Tetragonal AgHg2InSe4 from first principles

This crystal was derived from AgHg2AlSe4 (I-42m) by replacing Al by In.

Method
We optimised the atoms and lattice with plane-wave r2SCAN in our DFT code, keeping the symmetry. For comparison we relaxed it with the hybrid HSE06 (our DFT code), PBEsol (our DFT code) and the machine-learned potential SevenNet-l3i5.

Computing times, on virtual CPUs of a shared AMD EPYC server
Method | k-points | One run
r2SCAN (our DFT code) | 6×6×6 | 2.3 min on 1 CPU
r2SCAN (VASP) | 6×6×6 | not given
PBEsol (our DFT code) | 6×6×6 | 83 s on 1 CPU
MS2 (GPAW) | 6×6×6 | not given
HSE06 (our DFT code) | 3×3×3 | 2.3 min on 1 CPU
CAM-B3LYP (VASP) | 3×3×3 | not given
SevenNet-l3i5 | n/a | under 1 s on 1 CPU
One run is the wall time to compute the 8-atom cell from scratch, at fixed geometry with those k-points, plus any analysis of its bands, orbitals and charges, which differs between methods. Semilocal runs correct the energies, forces and stresses of HSE06 (our DFT code) and CAM-B3LYP (VASP) for a coarse k-mesh, and a single run's time leaves them out.

Spin-orbit coupling is left out of the properties listed below, though the crystal holds Hg. The HSE06 k-mesh is coarse, which can put its gap about 0.1 eV off.

Properties
Property | r2SCAN | HSE06 | PBEsol | SevenNet-l3i5
Band gap (eV) | 0.00 | 0.38 | 0.00 | n/a
Formation energy (eV/atom) | −0.394 | −0.433 | −0.290 | −0.325
Volume per atom (Å³) | 28.81 | 28.84 | 28.06 | 30.03
Bulk modulus (GPa) | n/a | n/a | 53 | 43
Harmonic-mean electron mass (m_e) | n/a | 0.040 | n/a | n/a
Harmonic-mean hole mass (m_e) | n/a | 0.12 | n/a | n/a
Shear modulus (GPa) | n/a | n/a | 14 | 13
Debye temperature from elasticity (K) | n/a | n/a | 159 | 151
Highest TO phonon at Γ (cm⁻¹) | 200 | n/a | 198 | 188

It has no band gap in r2SCAN.

Stability
At 0 K, r2SCAN finds no imaginary vibration at the zone centre.

Structure
The crystal is tetragonal, I-42m (No. 121), with a = 6.167 Å, c = 12.121 Å. Its sites are In 2b (0, 0, 1/2); Se 8i (0.252, 0.252, 0.1213); Ag 2a (0, 0, 0); Hg 4d (0, 1/2, 1/4). In has 4 Se at 2.61 Å; Ag has 4 Se at 2.65 Å; Hg has 4 Se at 2.68 Å.